Crystal record: CrMoN2 (P3m1)

This crystal was modelled from MoN (P63/mmc) by making a 2 + 2 superlattice of Mo and Cr (0001) planes.

Method
VASP relaxed the cell in LDA, with PBE PAW potentials (N, Cr_pv, Mo_sv), a 520 eV cutoff, Gaussian smearing of 0.1 eV. A copy was also relaxed with the machine-learned potential SevenNet-0.

Computing times, on virtual CPUs of a shared server
Method | k-points | One run
LDA (VASP) | 14×14×3 | not given
r2SCAN (Quantum ESPRESSO) | 14×14×3 | 5.1 min on 8 CPUs
SevenNet-0 | n/a | under 1 s on 1 CPU
One run is the wall time to compute the 8-atom cell from scratch, at fixed geometry with those k-points, plus any analysis of its bands, orbitals and charges, which differs between methods.

The density of states is a broadened average over interpolated bands, and can be 20% or more from the value at the Fermi level itself. The properties listed below are for a state with no moment on Cr.

Structure
{"space_group": "P3m1 (No. 156)", "abc_angstrom": [2.745, 2.745, 10.696], "angles": [90, 90, 120], "sites": [["N", "1c", 0.6667, 0.3333, 0.376], ["N", "1b", 0.3333, 0.6667, 0.6111], ["N", "1b", 0.3333, 0.6667, 0.8692], ["N", "1c", 0.6667, 0.3333, 0.1439], ["Cr", "1a", 0, 0, 0.2598], ["Mo", "1a", 0, 0, 0.7402], ["Cr", "1a", 0, 0, 0.4914], ["Mo", "1a", 0, 0, 0.0084]]}

Properties
Method | Formation energy (eV/atom) | Volume per atom (Å³) | Bulk modulus (GPa) | Density of states within 0.4 eV of E_F (states/eV per atom)
LDA | −0.870 | 8.73 | n/a | 0.54
SevenNet-0 | −0.423 | 9.73 | 310 | n/a

It has no band gap in LDA, and the states at the Fermi level are mainly Cr d and Mo d.

Stability
At 0 K, SevenNet-0 finds it unstable, with imaginary vibration in a supercell of 32 atoms (down to 82i cm⁻¹).